Relaxed structures from a DFT study of interstitial Si in YOF (R-3m)

They can include metastable forms and reference structures, such as a clean host or a free molecule. Learned potentials proposed many of the starting structures, and made any amorphous part.

A periodic cell (F44O44SiY44, charge -1, atomic moments summing to 0.5 μB), relaxed in r2SCAN:
133
Lattice="-1.8981 -1.0959 12.5995 -11.3886 2.1917 -6.2998 3.7962 -10.9587 -6.2998" pbc="T T T"
O -7.61 -8.768 -10.306
O -7.6 -4.392 -8.623
O -5.712 -7.697 -8.52
Y -7.632 -8.822 -8.018
Y -3.781 -8.783 -8.032
Y -5.722 -5.473 -8
F -1.754 -9.884 -7.045
F -9.478 -3.289 -6.965
F -3.523 -6.85 -6.812
F -7.543 -6.254 -6.838
F -3.821 -9.611 -5.954
F -8.31 -8.403 -5.898
F -5.052 -5.079 -5.866
F 0.042 -8.766 -5.617
F -1.814 -5.341 -5.615
F -7.629 -2.188 -5.561
F -9.502 1.094 -5.606
Si -5.738 -7.731 -4.698
Y 0.053 -6.581 -4.56
Y -5.674 -3.286 -4.56
Y -9.53 -3.24 -4.555
Y -7.614 -0.015 -4.56
Y -1.983 -9.855 -4.547
Y 1.866 -9.87 -4.545
Y -7.979 -6.476 -4.527
Y -3.539 -6.315 -4.494
O 1.906 -7.681 -3.995
O -1.786 -7.648 -4.035
O -7.628 -4.351 -4.041
O -9.521 -1.084 -3.999
O -5.706 -1.087 -4
O -3.706 -4.209 -3.876
O -4.42 -8.369 -3.836
O -11.456 -0.036 -2.353
O -1.912 -9.85 -2.274
O 1.894 -9.852 -2.271
O -7.637 -6.587 -2.296
O 0.017 -6.569 -2.266
O -9.509 -3.301 -2.293
O -5.715 -3.284 -2.28
O -7.637 -0.012 -2.28
O -3.776 -0.024 -2.316
O -5.725 -9.997 -2.23
O -3.732 -6.449 -2.207
O -1.833 -3.238 -2.241
Y -5.636 -7.714 -1.799
Y -9.523 -7.677 -1.678
Y -1.899 -7.67 -1.747
Y 1.895 -7.665 -1.727
Y -7.585 -4.394 -1.741
Y 0.006 -4.382 -1.706
Y -3.782 -4.317 -1.667
Y -9.536 -1.111 -1.737
Y -5.71 -1.091 -1.729
Y -1.886 -1.076 -1.724
F -7.599 -8.76 -0.674
F -3.812 -8.771 -0.71
F -0.039 -8.775 -0.689
F -9.508 -5.485 -0.68
F -5.721 -5.498 -0.696
F -7.582 -2.229 -0.701
F -3.795 -2.168 -0.675
F -1.853 -5.445 -0.637
F 0.006 -2.178 -0.649
F -9.873 0.902 -0.569
F -5.696 -7.694 0.649
F -0.02 -10.95 0.672
F -9.511 -7.681 0.708
F -1.943 -7.67 0.676
F 1.717 -7.628 0.69
F -7.604 -4.439 0.679
F -3.826 -4.395 0.692
F 0.008 -4.37 0.705
F -9.453 -1.306 0.669
F -5.695 -1.139 0.672
F -1.92 -1.088 0.702
Y -7.613 -8.787 1.748
Y -3.829 -8.785 1.716
Y -9.486 -5.503 1.741
Y -5.701 -5.54 1.728
Y -1.93 -5.481 1.734
Y -11.42 -2.241 1.744
Y -3.838 -2.188 1.74
Y -0.037 -2.191 1.727
Y -0.116 -8.756 1.756
Y -7.556 -2.314 1.755
Y -9.376 0.665 1.779
O -5.722 -9.871 2.283
O -1.935 -9.882 2.281
O -7.593 -6.612 2.297
O -3.811 -6.595 2.281
O -0.047 -6.556 2.31
O -5.694 -3.375 2.296
O -9.507 -3.328 2.31
O -1.946 -3.303 2.267
O -11.434 -0.06 2.251
O -3.83 0.009 2.296
O 1.694 -9.847 2.415
O -7.471 -0.224 2.406
O -3.793 -8.79 3.953
O -5.701 -5.552 4.035
O -1.937 -5.498 4.01
O -7.596 -2.256 4.031
O -11.401 -2.194 4.019
O -3.867 -2.202 3.967
O -0.067 -8.732 4.054
Y -1.956 -3.305 4.542
Y -1.91 -9.877 4.57
Y -3.801 -6.613 4.569
Y -0.03 -6.571 4.57
Y -9.504 -3.296 4.574
Y -5.717 -3.335 4.58
Y -7.578 -0.051 4.606
Y -11.413 -0.012 4.579
Y -3.822 -0.005 4.563
F -2.019 -1.235 5.531
F 0.001 -10.971 5.621
F -1.95 -7.676 5.639
F -3.823 -4.355 5.6
F -0.039 -4.383 5.603
F -7.69 -4.289 5.577
F -5.701 -1.109 5.623
F -9.496 -1.158 5.659
F -0.004 -6.585 6.976
F -5.708 -3.278 6.981
F -1.91 -3.315 6.985
F -7.609 -0.007 6.997
Y -5.7 -1.105 8.037
Y -1.902 -1.064 8.03
Y -3.746 -4.309 8.067
O -1.891 -5.489 8.626
O -3.785 -2.157 8.588
O -1.891 -1.097 10.316

A periodic cell (F44O44SiY44, charge +1, atomic moments summing to 0.8 μB), relaxed in r2SCAN:
133
Lattice="-1.8981 -1.0959 12.5995 -11.3886 2.1917 -6.2998 3.7962 -10.9587 -6.2998" pbc="T T T"
O -7.597 -8.772 -10.31
O -5.689 -7.689 -8.577
O -7.609 -4.396 -8.587
Y -7.584 -8.775 -8.042
Y -3.795 -8.812 -8.031
Y -5.709 -5.505 -8.016
F -1.9 -9.896 -6.988
F -7.576 -6.564 -6.966
F -3.797 -6.592 -6.959
F -9.532 -3.289 -7.016
F -7.56 -8.757 -5.628
F -3.795 -8.767 -5.602
F -0.008 -8.766 -5.613
F -9.523 -5.494 -5.642
F -5.653 -5.457 -5.556
F -1.925 -5.443 -5.615
F -7.653 -2.216 -5.641
F -9.528 1.073 -5.643
Y -1.901 -9.88 -4.577
Y -7.602 -6.588 -4.569
Y 0.001 -6.598 -4.573
Y -9.552 -3.302 -4.588
Y -5.871 -3.293 -4.627
Y -7.615 -0.006 -4.572
Y 1.899 -9.859 -4.548
Y -3.805 -6.606 -4.545
O -5.762 -1.129 -4.051
O -5.692 -7.687 -4.003
O -1.916 -7.666 -4.01
O 1.88 -7.671 -4.005
O -7.67 -4.405 -4.047
O -9.509 -1.112 -4.025
O -3.769 -4.311 -3.923
Si -3.462 -2.809 -3.143
O -1.985 -3.276 -2.389
O -5.695 -9.894 -2.294
O -1.898 -9.869 -2.301
O 1.905 -9.857 -2.282
O -7.598 -6.591 -2.299
O -3.837 -6.62 -2.261
O -0.026 -6.566 -2.304
O -5.825 -3.429 -2.263
O -9.528 -3.302 -2.313
O -11.375 -0.003 -2.317
O -7.574 -0.043 -2.292
O -3.76 0.028 -2.258
Y 0.003 -4.399 -1.762
Y -5.657 -1.178 -1.756
Y -5.737 -7.745 -1.725
Y -1.9 -7.707 -1.734
Y 1.887 -7.675 -1.73
Y -9.492 -7.645 -1.729
Y -7.687 -4.413 -1.727
Y -9.481 -1.113 -1.75
Y -1.82 -0.955 -1.695
Y -3.98 -4.617 -1.405
F -0.059 -2.222 -0.752
F -7.589 -8.776 -0.674
F -3.806 -8.799 -0.684
F -0.022 -8.764 -0.703
F -9.525 -5.496 -0.678
F -1.937 -5.455 -0.691
F -7.609 -2.22 -0.685
F -9.484 1.068 -0.688
F -5.793 -5.584 -0.589
F -3.799 -2.281 -0.522
F 0.009 -10.954 0.667
F -9.485 -7.669 0.697
F -5.7 -7.719 0.717
F -1.92 -7.675 0.671
F -7.619 -4.411 0.701
F -0.025 -4.396 0.654
F -9.485 -1.111 0.682
F -5.707 -1.103 0.685
F -1.881 -1.066 0.671
F -3.839 -4.473 0.805
Y -7.598 -8.785 1.745
Y -3.805 -8.819 1.729
Y -0.023 -8.796 1.727
Y -9.5 -5.496 1.746
Y -11.326 -2.197 1.721
Y -7.586 -2.203 1.719
Y 0.001 -2.194 1.717
Y -9.472 1.078 1.726
Y -5.735 -5.525 1.804
Y -1.901 -5.516 1.755
Y -3.808 -2.175 1.761
O -5.713 -9.896 2.295
O -1.905 -9.909 2.278
O 1.899 -9.845 2.287
O -7.613 -6.6 2.323
O -3.81 -6.624 2.308
O -0.024 -6.601 2.279
O -9.484 -3.301 2.292
O -5.703 -3.306 2.281
O -1.899 -3.292 2.256
O -11.372 -0.009 2.287
O -7.588 -0.014 2.292
O -3.793 0 2.295
O -3.81 -8.798 4.007
O -0.018 -8.773 4
O -5.709 -5.496 4.041
O -1.896 -5.494 3.99
O -11.399 -2.207 3.999
O -7.599 -2.205 4.002
O -3.79 -2.19 4.017
Y -3.806 -6.621 4.539
Y -5.71 -3.28 4.535
Y -1.863 -3.278 4.493
Y -1.915 -9.863 4.559
Y -0.019 -6.587 4.562
Y -9.499 -3.299 4.553
Y -11.376 -0.018 4.556
Y -7.584 -0.021 4.571
Y -3.794 -0.002 4.575
F -3.728 -4.396 5.499
F 0.02 -10.927 5.626
F -1.927 -7.665 5.622
F -7.644 -4.402 5.616
F 0.017 -4.404 5.59
F -9.501 -1.115 5.606
F -5.692 -1.093 5.611
F -1.878 -1.086 5.593
F -5.659 -3.339 6.823
F -1.781 -3.259 6.885
F -0.004 -6.585 6.983
F -7.596 -0.037 6.987
Y -3.529 -4.343 7.707
Y -5.667 -1.183 8.046
Y -1.833 -1.043 8.006
O -3.629 -2.149 8.538
O -1.867 -5.471 8.557
O -1.856 -1.054 10.322

A periodic cell (F44O44SiY44, charge +3, atomic moments summing to 0.6 μB), relaxed in r2SCAN:
133
Lattice="-1.8981 -1.0959 12.5995 -11.3886 2.1917 -6.2998 3.7962 -10.9587 -6.2998" pbc="T T T"
O -7.626 -8.775 -10.299
O -5.652 -7.706 -8.639
O -7.795 -4.736 -8.623
Y -7.521 -8.752 -7.996
Y -3.776 -8.783 -8.031
Y -5.67 -5.553 -8.017
F -1.882 -9.863 -6.973
F -3.815 -6.591 -6.997
F -7.341 -6.721 -6.854
F -9.443 -3.164 -6.935
F -7.621 -8.852 -5.587
F -3.809 -8.789 -5.627
F 0.021 -8.748 -5.604
F -1.928 -5.474 -5.639
F -5.65 -5.419 -5.59
F -7.553 -2.188 -5.576
F -9.493 1.094 -5.604
F -9.415 -5.525 -5.531
Y 1.905 -9.934 -4.683
Y -5.699 -9.867 -4.561
Y -1.915 -9.889 -4.6
Y -7.574 -6.595 -4.565
Y -3.854 -6.554 -4.616
Y -0.099 -6.518 -4.611
Y -5.673 -3.288 -4.559
Y -7.569 0.018 -4.557
Y -9.328 -3.199 -4.406
O -1.952 -7.682 -4.075
O -5.705 -7.684 -4.013
O 1.837 -7.628 -4.004
O -7.543 -4.387 -3.961
O -3.781 -4.367 -4.014
O -9.472 -1.07 -3.972
O -5.685 -1.094 -3.996
Si 2.23 -7.858 -2.406
O -5.697 -9.864 -2.281
O -1.939 -9.89 -2.34
O 2.117 -9.502 -2.33
O -7.589 -6.584 -2.266
O -3.858 -6.556 -2.323
O -0.202 -6.453 -2.324
O -5.673 -3.285 -2.287
O -1.937 -3.231 -2.343
O -11.371 0.006 -2.27
O -7.579 0.002 -2.28
O -3.805 0.019 -2.291
O -9.479 -3.286 -2.243
Y -2.118 -7.744 -1.89
Y -0.056 -4.157 -1.898
Y -1.932 -1.064 -1.761
Y -9.458 -7.699 -1.716
Y -5.732 -7.674 -1.727
Y -7.541 -4.401 -1.707
Y -3.804 -4.361 -1.745
Y -9.478 -1.065 -1.689
Y -5.688 -1.099 -1.729
F -7.616 -8.773 -0.673
F -3.806 -8.758 -0.687
F -9.478 -5.488 -0.693
F -5.681 -5.472 -0.671
F -1.816 -5.467 -0.661
F -7.561 -2.189 -0.666
F -3.79 -2.19 -0.68
F -0.01 -2.201 -0.68
F -9.493 1.096 -0.68
F -0.088 -8.868 -0.643
Y 0.344 -6.77 -0.288
F -1.783 -7.614 0.564
F 0.054 -4.494 0.622
F 0.01 -10.985 0.712
F -9.527 -7.658 0.707
F -5.713 -7.671 0.693
F -7.592 -4.387 0.679
F -3.773 -4.385 0.69
F -9.487 -1.14 0.699
F -5.65 -1.082 0.721
F -1.901 -1.092 0.668
Y -9.43 -5.461 1.607
Y -7.581 -8.782 1.731
Y -3.812 -8.775 1.73
Y -5.691 -5.491 1.738
Y -11.362 -2.181 1.69
Y -7.577 -2.199 1.739
Y -3.792 -2.194 1.734
Y -1.957 -5.431 1.772
Y 0.021 -2.18 1.752
Y 0.006 -8.951 1.887
O 0.059 -6.617 2.118
O -5.672 -9.864 2.278
O -1.926 -9.869 2.303
O 1.918 -9.906 2.338
O -7.612 -6.553 2.297
O -3.78 -6.588 2.274
O -9.477 -3.375 2.336
O -5.691 -3.299 2.281
O -1.878 -3.271 2.283
O -11.38 -0.025 2.297
O -7.603 -0.024 2.279
O -3.72 0.029 2.347
O -3.801 -8.764 4.01
O -5.684 -5.503 4.01
O -1.862 -5.485 3.984
O -11.379 -2.175 3.959
O -7.608 -2.206 4.013
O -3.811 -2.191 4.003
O -0.006 -8.773 4.053
Y -5.702 -3.312 4.542
Y -1.939 -9.864 4.594
Y -3.794 -6.58 4.556
Y 0.003 -6.573 4.566
Y -9.51 -3.264 4.573
Y -1.882 -3.261 4.561
Y -11.38 0.009 4.563
Y -7.62 -0.033 4.556
Y -3.854 -0.019 4.576
F -7.726 -4.462 5.483
F -1.916 -0.935 5.468
F 0.002 -10.962 5.612
F -1.911 -7.654 5.617
F -3.779 -4.382 5.586
F -0.005 -4.398 5.611
F -9.512 -1.143 5.601
F -5.675 -1.075 5.591
F -5.759 -3.305 6.915
F -1.89 -3.196 6.916
F 0.005 -6.606 6.963
F -7.595 -0.008 6.96
Y -3.849 -4.341 7.958
Y -5.72 -1.105 8.025
Y -1.881 -1.125 8.038
O -1.917 -5.409 8.499
O -3.827 -2.188 8.559
O -1.903 -1.122 10.307

A periodic cell (F22O22SiY22), relaxed in r2SCAN:
67
Lattice="7.5924 -6.5752 0 -7.5924 -2.1917 6.2998 -1.8981 -7.6711 -6.2998" pbc="T T T"
F -0.043 -8.771 -5.578
Y 3.238 -13.172 -5.218
Y -1.881 -9.91 -4.505
Y 1.838 -9.831 -4.507
O 3.604 -10.995 -4.002
O 1.924 -7.675 -3.985
O -0.027 -10.983 -3.926
O -1.717 -7.838 -3.731
Si -2.6 -6.328 -3.449
O 0.027 -13.199 -2.281
O -5.659 -9.858 -2.305
O 5.674 -9.862 -2.264
O -1.867 -9.958 -2.177
O 1.9 -9.873 -2.218
O 0.144 -6.671 -2.157
O -3.63 -6.699 -2.072
Y 5.747 -7.734 -1.791
Y -0.068 -4.489 -1.763
Y -3.785 -10.989 -1.687
Y 0.027 -11.037 -1.674
Y 3.811 -10.943 -1.685
Y -5.667 -7.722 -1.725
Y 1.984 -7.698 -1.674
Y -1.698 -7.85 -1.447
F 1.955 -12.116 -0.711
F -5.703 -11.983 -0.729
F -7.516 -8.818 -0.688
F 1.941 -5.526 -0.659
F 0.003 -2.233 -0.668
F -1.883 -12.124 -0.642
F -3.756 -8.85 -0.61
F 0.079 -8.878 -0.56
F 3.86 -8.776 -0.639
F -1.824 -5.509 -0.544
F -1.874 -14.355 0.499
F 3.516 -4.139 0.548
F -3.796 -11.044 0.722
F 0.045 -11.045 0.709
F -5.661 -7.716 0.677
F 1.911 -7.721 0.72
F 5.745 -7.628 0.657
F -3.784 -4.386 0.691
F 0.028 -4.386 0.717
F -1.855 -7.745 0.808
Y -3.768 -8.843 1.749
Y -5.69 -5.509 1.72
Y 1.803 -5.485 1.741
Y -1.94 -12.252 1.774
Y 0.04 -8.855 1.786
Y -7.529 -8.774 1.795
Y 3.803 -8.805 1.765
Y -1.892 -5.479 1.763
O -1.865 -9.967 2.279
O 1.945 -9.906 2.317
O -7.519 -6.604 2.27
O -3.789 -6.602 2.254
O -0.007 -6.611 2.285
O 3.716 -6.577 2.272
O -1.881 -3.285 2.303
O -3.767 -8.799 3.996
O 0.053 -8.814 4.01
O -5.724 -5.514 3.993
O -1.902 -5.467 4.005
Y -3.858 -6.56 4.455
Y 0.044 -6.594 4.532
Y -5.677 -3.329 4.595
F -1.89 -7.668 5.288

A periodic cell (F44O44SiY44, charge -3, atomic moments summing to 0.7 μB), relaxed in r2SCAN:
133
Lattice="-1.8981 -1.0959 12.5995 -11.3886 2.1917 -6.2998 3.7962 -10.9587 -6.2998" pbc="T T T"
O -7.595 -8.778 -10.315
O -5.666 -7.713 -8.635
O -7.577 -4.36 -8.65
Y -5.698 -5.5 -8.077
Y -7.605 -8.751 -8.004
Y -3.825 -8.806 -8.04
F -7.513 -6.561 -7.226
F -9.558 -3.14 -7.07
F -1.93 -9.894 -6.954
F -3.825 -6.571 -6.973
F -6.941 -8.562 -5.881
F -8.874 -5.067 -5.911
F -5.622 -5.427 -5.665
F -3.755 -8.754 -5.624
F -0.018 -8.78 -5.591
F -1.923 -5.462 -5.597
F -7.584 -2.205 -5.643
F -9.492 1.061 -5.62
Y 1.913 -9.874 -4.59
Y -5.636 -9.82 -4.567
Y 0.022 -6.587 -4.568
Y -7.359 -6.419 -4.553
Y -5.628 -3.249 -4.554
Y -7.593 -0.042 -4.583
Y -1.878 -9.871 -4.542
Y -3.734 -6.57 -4.54
Y -9.458 -3.388 -4.549
O -1.877 -7.685 -4.001
O 1.919 -7.689 -4.039
O -3.785 -4.4 -3.976
O -9.479 -1.132 -4.012
O -5.684 -1.098 -4.026
O -5.534 -7.643 -3.928
O -7.448 -4.245 -3.915
O -9.529 -6.241 -3.747
O -5.654 -9.885 -2.286
O -1.856 -9.856 -2.272
O 1.868 -9.875 -2.31
O 0.015 -6.546 -2.339
O -9.483 -3.326 -2.287
O -1.934 -3.313 -2.256
O -11.379 -0.009 -2.285
O -7.545 -0.046 -2.343
O -3.814 -0.018 -2.258
O -7.424 -6.552 -2.221
O -3.723 -6.557 -2.238
O -5.618 -3.263 -2.241
Y -9.49 -7.628 -1.9
Y 0.023 -4.331 -1.772
Y -9.467 -1.135 -1.755
Y -5.643 -7.694 -1.71
Y 1.925 -7.662 -1.728
Y -1.852 -7.647 -1.724
Y -7.561 -4.402 -1.728
Y -3.781 -4.39 -1.699
Y -5.676 -1.109 -1.728
Y -1.89 -1.112 -1.719
F -9.327 0.922 -0.752
F -7.537 -8.788 -0.686
F -3.787 -8.805 -0.682
F -9.475 -5.495 -0.704
F -1.85 -5.468 -0.657
F -7.57 -2.208 -0.7
F 0.04 -8.452 -0.608
F -5.627 -5.46 -0.62
F -3.767 -2.183 -0.626
F 0.018 -2.249 -0.64
F -0.759 -10.63 0.376
F -9.481 -7.698 0.664
F -5.691 -7.669 0.706
F -2.058 -7.633 0.686
F -7.577 -4.391 0.69
F -3.777 -4.366 0.712
F -0.018 -4.363 0.718
F -9.434 -1.16 0.672
F -5.692 -1.113 0.689
F -1.875 -1.109 0.695
Si 1.872 -9.985 1.635
Y -7.616 -8.794 1.699
Y -9.489 -5.502 1.695
Y -5.697 -5.479 1.738
Y -1.926 -5.432 1.74
Y -11.375 -2.215 1.734
Y -7.605 -2.201 1.72
Y -3.798 -2.174 1.748
Y 0.018 -2.219 1.742
Y -3.885 -8.766 1.767
Y -0.315 -8.675 1.785
O -9.491 -3.325 2.244
O -11.221 -0.032 2.238
O -5.727 -9.903 2.27
O -7.59 -6.598 2.262
O -3.824 -6.561 2.321
O -0.081 -6.484 2.262
O -5.682 -3.291 2.288
O -1.907 -3.262 2.307
O -7.543 -0.006 2.29
O -3.791 -0.009 2.28
O -2.1 -9.857 2.412
O -7.632 -2.216 3.945
O -5.714 -5.487 3.995
O -1.917 -5.472 4.025
O -11.323 -2.192 3.978
O -3.796 -2.175 4.027
O -3.885 -8.746 4.052
O -0.194 -8.744 4.104
Y 0.004 -6.597 4.542
Y -9.494 -3.309 4.544
Y -1.963 -9.883 4.626
Y -3.819 -6.572 4.584
Y -5.716 -3.302 4.556
Y -1.893 -3.289 4.561
Y -11.366 -0.022 4.555
Y -7.575 -0.019 4.563
Y -3.77 0.004 4.614
F -5.849 -1.26 5.541
F -0.037 -10.969 5.63
F -7.593 -4.379 5.587
F -3.832 -4.392 5.587
F 0.034 -4.393 5.588
F -9.47 -1.114 5.611
F -1.992 -7.644 5.664
F -1.895 -1.159 5.688
F 0.003 -6.602 6.947
F -1.901 -3.44 6.889
F -5.688 -3.344 6.963
F -7.624 -0.002 6.971
Y -5.73 -1.047 8.045
Y -3.782 -4.403 8.074
Y -1.889 -1.547 8.23
O -1.884 -5.538 8.563
O -3.946 -2.223 8.562
O -1.886 -1.151 10.459

A periodic cell (F22O22SiY22, charge +1, atomic moments summing to 0.7 μB), relaxed in r2SCAN:
67
Lattice="7.5924 -6.5752 0 -7.5924 -2.1917 6.2998 -1.8981 -7.6711 -6.2998" pbc="T T T"
F 0.03 -8.78 -5.667
Y 1.894 -9.881 -4.593
Y -1.855 -9.779 -4.628
Y 3.8 -13.186 -4.535
O 3.781 -11 -4.055
O -1.863 -7.663 -4.055
O -0.026 -10.965 -4.029
O 1.915 -7.72 -4.036
O -0.056 -13.208 -2.342
O -1.903 -9.875 -2.335
O 1.891 -9.907 -2.343
O 5.679 -9.883 -2.286
O -3.782 -6.595 -2.282
O 0.009 -6.581 -2.315
Y -0.018 -10.977 -1.772
Y 3.773 -10.95 -1.809
Y -3.802 -10.934 -1.781
Y -1.881 -7.696 -1.789
Y 1.876 -7.715 -1.767
Y 0.009 -4.372 -1.816
Y -5.678 -7.685 -1.747
Y -1.813 -14.286 -1.547
F -3.879 -8.828 -0.751
F -1.877 -5.476 -0.762
F 0.035 -2.202 -0.757
F -5.662 -12.107 -0.718
F -1.917 -12.088 -0.704
F 1.865 -12.108 -0.735
F 0.07 -8.844 -0.738
F 3.722 -8.74 -0.678
F 1.858 -5.5 -0.665
F -7.49 -8.728 -0.629
F -1.898 -7.907 0.427
F -3.801 -11.001 0.63
F 0.026 -11.026 0.642
F 5.694 -7.636 0.608
F -3.856 -4.365 0.592
F 0.04 -4.321 0.624
F -1.832 -14.285 0.712
F 3.696 -4.4 0.723
F -5.545 -7.634 0.781
F 1.77 -7.615 0.786
Y -1.908 -5.042 1.405
Y -1.903 -12.141 1.719
Y -3.715 -8.878 1.67
Y -0.073 -8.871 1.665
Y -7.524 -8.788 1.736
Y 3.711 -8.676 1.687
Y -5.693 -5.486 1.681
Y 1.853 -5.468 1.744
O -1.882 -10.066 2.24
O 1.893 -9.912 2.232
O -0.352 -6.55 2.238
O -1.922 -3.103 2.208
O -7.557 -6.585 2.257
O -3.415 -6.568 2.251
O 3.766 -6.543 2.287
Si -1.879 -7.117 3.008
O -1.882 -5.417 3.84
O -5.627 -5.554 3.924
O -3.896 -8.792 3.998
O 0.146 -8.772 4.016
O -3.82 -2.2 3.952
Y -1.885 -9.745 4.489
Y -5.649 -3.338 4.513
Y -3.867 -6.633 4.737
F -1.918 -7.58 5.819

A periodic cell (F22O22SiY22, charge +4), relaxed in HSE06:
67
Lattice="7.5924 -6.5752 0 -7.5924 -2.1917 6.2998 -1.8981 -7.6711 -6.2998" pbc="T T T"
F -0.011 -8.797 -5.651
Y 1.925 -9.907 -4.73
Y 3.807 -13.119 -4.563
Y -1.897 -9.863 -4.594
O 1.939 -14.205 -3.955
O 3.747 -10.932 -3.998
O -1.827 -7.612 -3.999
O 0.084 -10.905 -3.935
Si 2.046 -7.733 -2.661
O -1.936 -9.89 -2.364
O 5.7 -9.803 -2.387
O 2.011 -9.343 -2.38
O -5.661 -9.821 -2.259
O 0.632 -6.969 -2.289
O 3.405 -6.889 -2.319
O -3.82 -6.538 -2.289
O -0.026 -13.125 -2.241
Y -2.118 -7.789 -1.871
Y 0.036 -4.087 -1.887
Y 3.801 -10.86 -1.766
Y -3.802 -10.985 -1.749
Y -0.066 -10.899 -1.688
Y 5.602 -7.707 -1.673
Y -5.697 -7.643 -1.717
F -1.414 -5.694 -1.238
F 1.867 -11.78 -0.849
F -5.691 -12.108 -0.722
F -1.856 -12.011 -0.713
F -3.77 -8.783 -0.709
F -7.583 -8.739 -0.675
F -0.03 -2.217 -0.681
F 1.82 -5.235 -0.562
F 4.066 -8.968 -0.508
F -0.215 -8.835 -0.48
Y 0.28 -6.727 -0.141
F -1.915 -7.384 0.516
F -1.976 -14.25 0.611
F -3.75 -10.985 0.629
F -5.638 -7.546 0.599
F -3.654 -4.736 0.563
F -0.147 -4.535 0.644
F 1.997 -7.642 0.7
F 3.828 -4.39 0.707
F 0.012 -11.025 0.802
F 5.779 -7.591 0.757
Y -7.623 -8.739 1.582
Y -3.698 -8.716 1.567
Y -1.942 -12.051 1.683
Y 3.847 -8.707 1.749
Y -5.621 -5.497 1.683
Y 0.06 -8.998 1.944
Y -1.974 -5.452 1.895
Y 2.07 -5.376 1.925
O -5.628 -9.834 1.987
O 0.059 -6.666 2.142
O 2.014 -9.894 2.28
O -1.949 -9.785 2.322
O -7.598 -6.655 2.279
O -1.913 -3.297 2.295
O -3.775 -6.697 2.401
O -5.646 -5.416 3.928
O -1.888 -5.517 4.048
O 0.023 -8.82 4.081
Y -3.863 -6.611 4.585
Y -0.005 -6.606 4.562
Y -5.599 -3.255 4.575
F -2.066 -7.761 5.479

A periodic cell (F22O22SiY22, charge +3, net moment 1 μB), relaxed in HSE06:
67
Lattice="7.5924 -6.5752 0 -7.5924 -2.1917 6.2998 -1.8981 -7.6711 -6.2998" pbc="T T T"
F 0.043 -8.792 -5.636
Y 1.934 -9.896 -4.688
Y 3.779 -13.136 -4.6
Y -1.875 -9.882 -4.611
O -1.907 -7.675 -4.088
O 1.933 -14.228 -3.963
O 3.772 -10.948 -4.021
O 1.873 -7.598 -4.042
O 0.125 -10.895 -3.901
O -1.917 -9.88 -2.369
O 5.703 -9.83 -2.409
O 2.141 -9.469 -2.362
Si 2.231 -7.826 -2.433
O -5.659 -9.855 -2.282
O 3.6 -6.909 -2.335
O -3.804 -6.543 -2.313
O -0.147 -6.487 -2.329
O -0.032 -13.136 -2.244
Y -2.067 -7.735 -1.923
Y -0.011 -4.193 -1.944
Y -3.787 -10.981 -1.792
Y -0.052 -10.924 -1.684
Y 3.866 -10.923 -1.741
Y -5.693 -7.67 -1.726
Y 5.672 -7.729 -1.678
F 1.891 -11.87 -0.835
F -5.673 -12.119 -0.734
F -1.895 -11.997 -0.712
F -7.582 -8.759 -0.683
F -3.768 -8.766 -0.723
F -1.726 -5.42 -0.668
F 1.94 -5.34 -0.656
F -0.008 -2.242 -0.705
F -0.089 -8.85 -0.626
F 4.06 -8.953 -0.547
Y 0.375 -6.769 -0.289
F -1.814 -7.584 0.538
F -1.974 -14.247 0.598
F -5.643 -7.615 0.627
F 0.016 -10.97 0.722
F -3.835 -10.931 0.655
F 5.748 -7.626 0.707
F -3.776 -4.562 0.701
F 0.122 -4.481 0.703
F 3.814 -4.374 0.702
F 1.991 -7.696 0.768
Y -3.715 -8.737 1.582
Y -1.946 -12.037 1.662
Y 3.833 -8.758 1.73
Y -7.673 -8.718 1.671
Y -5.646 -5.489 1.684
Y -1.939 -5.461 1.782
Y 0.038 -8.953 1.905
Y 2.052 -5.376 1.914
O 0.06 -6.644 2.119
O -7.607 -6.555 2.186
O 1.959 -9.897 2.311
O -1.931 -9.821 2.293
O -3.747 -6.695 2.346
O -1.875 -3.309 2.255
O -5.66 -5.467 3.926
O -1.87 -5.509 3.986
O 0.015 -8.808 4.059
Y -3.817 -6.583 4.546
Y -0.006 -6.609 4.539
Y -5.622 -3.284 4.566
F -2.035 -7.739 5.486

A periodic cell (F22O22SiY22, charge +2), relaxed in HSE06:
67
Lattice="7.5924 -6.5752 0 -7.5924 -2.1917 6.2998 -1.8981 -7.6711 -6.2998" pbc="T T T"
F 0.012 -8.797 -5.657
Y 1.882 -9.879 -4.587
Y -1.862 -9.795 -4.602
Y 3.808 -13.195 -4.538
O 3.777 -10.995 -4.071
O -0.026 -10.983 -4.02
O -1.862 -7.68 -4.025
O 1.913 -7.724 -4.037
O 1.881 -9.905 -2.352
O -0.076 -13.235 -2.349
O -1.917 -9.892 -2.333
O 5.666 -9.858 -2.31
O -3.788 -6.601 -2.306
O 0.014 -6.579 -2.319
Y 3.758 -10.946 -1.857
Y 0.005 -4.359 -1.861
Y -3.8 -10.954 -1.774
Y -0.021 -10.977 -1.778
Y -5.661 -7.69 -1.766
Y -1.885 -7.715 -1.777
Y 1.869 -7.718 -1.773
Y -1.731 -14.32 -1.47
F -1.886 -5.474 -0.867
F -3.867 -8.836 -0.755
F 0.034 -2.176 -0.812
F -5.666 -12.118 -0.722
F -1.904 -12.098 -0.698
F 1.833 -12.123 -0.749
F 0.061 -8.835 -0.74
F 3.731 -8.693 -0.692
F -7.445 -8.723 -0.592
F 1.838 -5.508 -0.644
F -1.893 -7.902 0.505
F -3.881 -4.344 0.536
F -3.793 -10.977 0.646
F 0.04 -4.28 0.572
F -1.847 -14.291 0.737
F 0.01 -10.985 0.663
F 5.707 -7.689 0.662
F 3.713 -4.418 0.724
F -5.505 -7.611 0.823
F 1.753 -7.616 0.823
Y -1.913 -5.03 1.228
Y -1.916 -12.096 1.729
Y -3.756 -8.879 1.694
Y -0.033 -8.869 1.695
Y 3.727 -8.686 1.706
Y -5.724 -5.467 1.657
Y -7.535 -8.793 1.764
Y 1.868 -5.463 1.75
O 1.898 -9.916 2.239
O -7.573 -6.567 2.239
O -3.314 -6.504 2.201
O -0.437 -6.478 2.177
O -1.925 -3.208 2.241
O -1.882 -9.981 2.271
O 3.77 -6.553 2.286
Si -1.867 -6.97 3.004
O -5.604 -5.579 3.899
O -3.922 -8.743 3.982
O 0.189 -8.722 4.006
O -3.803 -2.212 3.953
O -1.872 -5.624 4.055
Y -1.886 -9.744 4.49
Y -5.637 -3.345 4.508
Y -3.936 -6.663 4.79
F -1.907 -7.686 5.751
